Crystal record: In4TeN3 (Pm-3m)

In4TeN3 was derived from InTe (Fm-3m) by replacing 75% of the Te by N in an ordered pattern.

How was it computed?
Structure relaxed by r2SCAN in the program VASP. Relaxed separately: PBEsol (VASP), the machine-learned potential PET-OMAD-S and MS-B86bl (VASP).

Computing times, on virtual CPUs of a shared AMD EPYC server
Method | k-points | One run
r2SCAN (VASP) | 6×6×6 | 3.7 min on 1 CPU
PBEsol (VASP) | 6×6×6 | 83 s on 1 CPU
TPSS (VASP) | 6×6×6 | 4.9 min on 1 CPU
MS-B86bl (VASP) | 6×6×6 | 2.7 min on 2 CPUs
HSE06 (VASP) | 8×8×8 | 69 min on 16 CPUs
PET-OMAD-S | n/a | under 1 s on 1 CPU
One run is the wall time to compute the 8-atom cell from scratch, at fixed geometry with those k-points, plus any analysis of its bands, orbitals and charges, which differs between methods. HSE06 (VASP) takes its exact exchange from every second k-point along each axis.

A machine-learned potential finds that this structure, once disturbed, distorts and gains at least 664 meV per atom. MS-B86bl is a meta-GGA “made simple”, meant for molecules on metals. The density of states is a broadened average over interpolated bands, and can be 20% or more from the value at the Fermi level itself.

Where are the atoms?
The crystal is cubic (Pm-3m). Its primitive cell in extended XYZ format, in Å:
8
Lattice="0 0 5.2111 0 -5.2111 0 5.2111 0 0" pbc="T T T"
In 0 0 0
In 2.606 -2.606 0
In 2.606 0 2.606
In 0 -2.606 2.606
N 2.606 -2.606 2.606
N 0 0 2.606
N 0 -2.606 0
Te 2.606 0 0

What does the calculation predict?
Formation energy (eV/atom): r2SCAN gives 0.769, PBEsol gives 0.793, PET-OMAD-S gives 0.829, MS-B86bl gives 0.986
Volume per atom (Å³): r2SCAN gives 17.69, PBEsol gives 17.48, PET-OMAD-S gives 17.51, MS-B86bl gives 17.91
Bulk modulus (GPa): PBEsol gives 99, PET-OMAD-S gives 90
Density of states within 0.4 eV of E_F (states/eV per atom): r2SCAN gives 0.13, PBEsol gives 0.14, MS-B86bl gives 0.14
Shear modulus (GPa): PBEsol gives 56, PET-OMAD-S gives 54
Debye temperature from elasticity (K): PBEsol gives 349, PET-OMAD-S gives 344

It has no band gap in r2SCAN, and the states at the Fermi level are mainly In s and N p. It has none in HSE06 either.

What is known of its stability?
At 0 K, PBEsol finds it unstable, with imaginary vibration at the zone centre (down to 165i cm⁻¹). In r2SCAN it is unstable against its elements.